Relaxed structures: TaNb3Pt4Si4

In TaNb3Pt4Si4, every Ta atom was replaced by V, Hf or W. Each began in the structure of TaNb3Pt4Si4, and the atoms and the lattice relaxed within its symmetry.

Nb3VPt4Si4 (Pm), spin-polarized, relaxed in PBEsol (GPAW):
{"group": "Pm", "cell": {"a": 6.338, "b": 3.81, "c": 7.329, "beta": 90.16}, "sites": [["Nb", "1a", 0.0248, 0, 0.833], ["Nb", "1b", 0.4723, 0.5, 0.3313], ["Nb", "1b", 0.9711, 0.5, 0.1666], ["Pt", "1a", 0.15, 0, 0.4401], ["Pt", "1a", 0.6502, 0, 0.0646], ["Pt", "1b", 0.3501, 0.5, 0.9325], ["Pt", "1b", 0.8489, 0.5, 0.5648], ["Si", "1a", 0.265, 0, 0.1274], ["Si", "1a", 0.7611, 0, 0.3793], ["Si", "1b", 0.2457, 0.5, 0.6246], ["Si", "1b", 0.729, 0.5, 0.8697], ["V", "1a", 0.5317, 0, 0.666]]}

HfNb3Pt4Si4 (Pm), relaxed in PBEsol (GPAW):
{"group": "Pm", "cell": {"a": 6.433, "b": 3.832, "c": 7.394, "beta": 90.26}, "sites": [["Hf", "1b", 0.5261, 0.5, 0.3277], ["Nb", "1a", 0.4706, 0, 0.673], ["Nb", "1a", 0.9734, 0, 0.8302], ["Nb", "1b", 0.0299, 0.5, 0.1662], ["Pt", "1a", 0.3538, 0, 0.065], ["Pt", "1a", 0.8456, 0, 0.4347], ["Pt", "1b", 0.1483, 0.5, 0.5626], ["Pt", "1b", 0.6487, 0.5, 0.9396], ["Si", "1a", 0.2284, 0, 0.3765], ["Si", "1a", 0.745, 0, 0.1203], ["Si", "1b", 0.2638, 0.5, 0.8727], ["Si", "1b", 0.7663, 0.5, 0.6315]]}

Nb3WPt4Si4 (Pm), relaxed in r2SCAN (VASP):
{"group": "Pm", "cell": {"a": 6.42, "b": 3.818, "c": 7.37, "beta": 90.38}, "sites": [["Nb", "1a", 0.0226, 0, 0.836], ["Nb", "1b", 0.4751, 0.5, 0.3444], ["Nb", "1b", 0.9733, 0.5, 0.1628], ["Pt", "1a", 0.1548, 0, 0.4321], ["Pt", "1a", 0.6512, 0, 0.0708], ["Pt", "1b", 0.3478, 0.5, 0.9307], ["Pt", "1b", 0.8475, 0.5, 0.5692], ["Si", "1a", 0.2714, 0, 0.125], ["Si", "1a", 0.7729, 0, 0.3776], ["Si", "1b", 0.2314, 0.5, 0.6276], ["Si", "1b", 0.7221, 0.5, 0.8714], ["W", "1a", 0.5299, 0, 0.6524]]}
